Relaxed structures: TaNi7

In TaNi7, the spins of the Ni atoms were started parallel, alternating in sign from one plane of Ni to the next, or absent. The atoms, the lattice and the sizes of the moments relaxed in each state.

TaNi7 (C2/m), spins ferromagnetic, relaxed in r2SCAN (VASP):
{"group": "C2/m", "cell": {"a": 8.006, "b": 3.535, "c": 7.125, "beta": 116.34}, "sites": [["Ni", "2c", 0, 0, 0.5], ["Ni", "4i", 0.0024, 0.5, 0.745], ["Ni", "4i", 0.2462, 0, 0.8638], ["Ni", "4i", 0.247, 0.5, 0.6165], ["Ta", "2a", 0, 0, 0]]}

TaNi7 (C2/m), spins ferromagnetic, relaxed in PBEsol (VASP):
{"group": "C2/m", "cell": {"a": 7.952, "b": 3.54, "c": 7.059, "beta": 116.3}, "sites": [["Ni", "2c", 0, 0, 0.5], ["Ni", "4i", 0.0029, 0.5, 0.7449], ["Ni", "4i", 0.2468, 0, 0.8646], ["Ni", "4i", 0.2475, 0.5, 0.6184], ["Ta", "2a", 0, 0, 0]]}

TaNi7 (C2/m), spins alternating (010) planes, relaxed in r2SCAN (VASP):
{"group": "C2/m", "cell": {"a": 7.989, "b": 3.543, "c": 7.1, "beta": 116.32}, "sites": [["Ni", "2c", 0, 0, 0.5], ["Ni", "4i", 0.0027, 0.5, 0.7449], ["Ni", "4i", 0.2464, 0, 0.8643], ["Ni", "4i", 0.2471, 0.5, 0.6179], ["Ta", "2a", 0, 0, 0]]}

TaNi7 (C2/m), spins alternating (010) planes, relaxed in PBEsol (VASP):
{"group": "C2/m", "cell": {"a": 7.955, "b": 3.537, "c": 7.061, "beta": 116.3}, "sites": [["Ni", "2c", 0, 0, 0.5], ["Ni", "4i", 0.0028, 0.5, 0.745], ["Ni", "4i", 0.2468, 0, 0.8646], ["Ni", "4i", 0.2474, 0.5, 0.6184], ["Ta", "2a", 0, 0, 0]]}

TaNi7 (C2/m), no spin, relaxed in r2SCAN (VASP):
{"group": "C2/m", "cell": {"a": 7.983, "b": 3.55, "c": 7.081, "beta": 116.27}, "sites": [["Ni", "2c", 0, 0, 0.5], ["Ni", "4i", 0.0031, 0.5, 0.7449], ["Ni", "4i", 0.2467, 0, 0.8643], ["Ni", "4i", 0.2472, 0.5, 0.618], ["Ta", "2a", 0, 0, 0]]}

TaNi7 (C2/m), no spin, relaxed in PBEsol (VASP):
{"group": "C2/m", "cell": {"a": 7.952, "b": 3.54, "c": 7.059, "beta": 116.3}, "sites": [["Ni", "2c", 0, 0, 0.5], ["Ni", "4i", 0.0029, 0.5, 0.7449], ["Ni", "4i", 0.2468, 0, 0.8646], ["Ni", "4i", 0.2475, 0.5, 0.6184], ["Ta", "2a", 0, 0, 0]]}
